Relaxed structures: Fe2As

In Fe2As, one Fe atom in 16 (12-fold site) was replaced by Ni or Cu. All runs used one cell of 24 atoms, in which the atoms and the lattice relaxed.

Ni substituting for Fe (12-fold site) in Fe2As (P4/nmm), 1 in 16, spin-polarized, relaxed in PBEsol (VASP):
{"group": "I-4m2", "cell": {"a": 7.096, "c": 11.623}, "sites": [["As", "8i", 0, 0.2465, 0.3659], ["As", "8i", 0, 0.2507, 0.8652], ["Fe", "2b", 0, 0, 0.5], ["Fe", "4f", 0, 0.5, 0.0008], ["Fe", "8g", 0.2491, 0.2491, 0], ["Fe", "8i", 0, 0.2519, 0.6651], ["Fe", "8i", 0, 0.255, 0.1649], ["Ni", "2a", 0, 0, 0]]}

Cu substituting for Fe (12-fold site) in Fe2As (P4/nmm), 1 in 16, spin-polarized, relaxed in PBEsol (VASP):
{"group": "I-4m2", "cell": {"a": 7.099, "c": 11.645}, "sites": [["As", "8i", 0, 0.2512, 0.3663], ["As", "8i", 0, 0.2592, 0.8626], ["Cu", "2a", 0, 0, 0], ["Fe", "2b", 0, 0, 0.5], ["Fe", "4f", 0, 0.5, 0.0003], ["Fe", "8g", 0.248, 0.248, 0], ["Fe", "8i", 0, 0.2437, 0.664], ["Fe", "8i", 0, 0.2488, 0.1657]]}
